Computed properties of Cu4P3Te4 (P-1)

This crystal was modelled from Cu4P3Se4 (P-1) by replacing Se by Te.

The geometry is from r2SCAN (VASP, 500 eV cutoff) under symmetry constraints. Single-point runs followed with the hybrid HSE06 (VASP). Values from PBEsol (GPAW) follow a separate relaxation.

Computing times, on virtual CPUs of a shared Intel Xeon server
Method | k-points | One run
r2SCAN (VASP) | 3×3×2 | not given
r2SCAN (GPAW) | 3×3×2 | 17 min on 8 CPUs
PBEsol (GPAW) | 3×3×2 | 3.5 min on 4 CPUs
LAK (VASP) | 3×3×2 | not given
TASK (GPAW) | 3×3×2 | 22 min on 8 CPUs
M08-SO (VASP) | 2×2×1 | not given
HSE06 (VASP) | 2×2×1 | not given
One run is the wall time to compute the 22-atom cell from scratch, at fixed geometry with those k-points, plus any analysis of its bands, orbitals and charges, which differs between methods.

Spin-orbit coupling is left out of the properties listed below, though the crystal holds Te. The formation energy's elemental references include orthorhombic P.

Triclinic, P-1 (No. 2), with a = 6.598 Å, b = 7.396 Å, c = 11.163 Å, α = 73.6°, β = 77.8°, γ = 77.6°
P 2i (0.090, 0.021, 0.5680), 2i (0.851, 0.602, 0.0135), 2i (0.339, 0.556, 0.0476)
Cu 2i (0.123, 0.102, 0.0997), 2i (0.178, 0.514, 0.2487), 2i (0.706, 0.208, 0.3108), 2i (0.375, 0.151, 0.2479)
Te 2i (0.223, 0.843, 0.2952), 2i (0.219, 0.449, 0.7528), 2i (0.309, 0.280, 0.4443), 2i (0.718, 0.108, 0.0930)

At 0 K, the machine-learned potential PET-OMAD-S finds no imaginary vibration in a supercell of 44 atoms.

Method | Band gap (eV) | Formation energy (eV/atom) | Volume per atom (Å³) | Harmonic-mean electron mass (m_e)
r2SCAN | 0.67 | −0.071 | 22.89 | 0.462
HSE06 | 1.16 | n/a | n/a | n/a
PBEsol | 0.26 | −0.031 | 21.80 | n/a

In r2SCAN the gap is indirect; the valence edge is mainly Te p and Cu d. M08-SO typically makes a semiconductor's gap 1.7 eV too wide. The hybrid M08-SO in the program VASP disagrees on the band gap, giving 3.24 eV.